FeCoAgPb (F-43m)

This crystal was derived from MnCoCuPb (F-43m; itself made from Ni2MnIn by substitution) by replacing Mn by Fe, then replacing Cu by Ag.

Structure relaxed by PBE in the program VASP. Relaxed separately: the machine-learned potential PET-OMat-S.

Computing times, on virtual CPUs of a shared server
Method | k-points | One run
PBE (VASP) | 10×10×10 | 2.9 min on 1 CPU
PET-OMat-S | n/a | under 1 s on 1 CPU
One run is the wall time to compute the 4-atom cell from scratch, at fixed geometry with those k-points, plus any analysis of its bands, orbitals and charges, which differs between methods.

A machine-learned potential finds that this structure, once disturbed, distorts and gains at least 80 meV per atom. The density of states is a broadened average over interpolated bands, and can be 20% or more from the value at the Fermi level itself. The orbitals' densities at the program's own Fermi level add up to more than the PBE density of states. Two such values in three are over 10% too low, and some by half. The Fermi velocity is from interpolated bands, which at times puts it 10 to 20% too low. Bulk FeCoAgPb was computed with parallel spins. At its relaxed geometry under PBE, one antiparallel start ends about 75 meV per magnetic atom higher, and no other order was tried.

Formation energy (eV/atom): PBE gives 0.524, PET-OMat-S gives 0.532
Spin moment per atom (μB): PBE gives 1.08
Volume per atom (Å³): PBE gives 16.73, PET-OMat-S gives 16.78
Density of states at E_F (states/eV per atom): PBE gives 0.63
Mean Fermi velocity (10⁵ m/s): PBE gives 3.0

It has no band gap in PBE, and the states at the Fermi level are mainly Co d and Fe d.

At 0 K, PET-OMat-S finds it unstable against strain. In PBE it is unstable against its elements.

data_FeCoAgPb
_symmetry_space_group_name_H-M 'F-43m'
_symmetry_Int_Tables_number 216
_cell_length_a 6.445
_cell_length_b 6.445
_cell_length_c 6.445
_cell_angle_alpha 90
_cell_angle_beta 90
_cell_angle_gamma 90
loop_
_atom_site_label
_atom_site_fract_x
_atom_site_fract_y
_atom_site_fract_z
Fe1 0 0 0.5
Co1 0.25 0.25 0.25
Ag1 0.25 0.25 0.75
Pb1 0 0 0